Relaxed structures: CrFeTe2

In CrFeTe2, every Fe atom was replaced by Mn, Co or Ni. Each began in the structure of CrFeTe2, and the atoms and the lattice relaxed within its symmetry.

CrMnTe2 (P-3m1), held on the lattice of CrFeTe2, spin-polarized, relaxed in PBEsol (GPAW):
{"group": "P-3m1", "cell": {"a": 4.001, "c": 5.329}, "sites": [["Cr", "1a", 0, 0, 0], ["Mn", "1b", 0, 0, 0.5], ["Te", "2d", "1/3", "2/3", 0.7489]]}
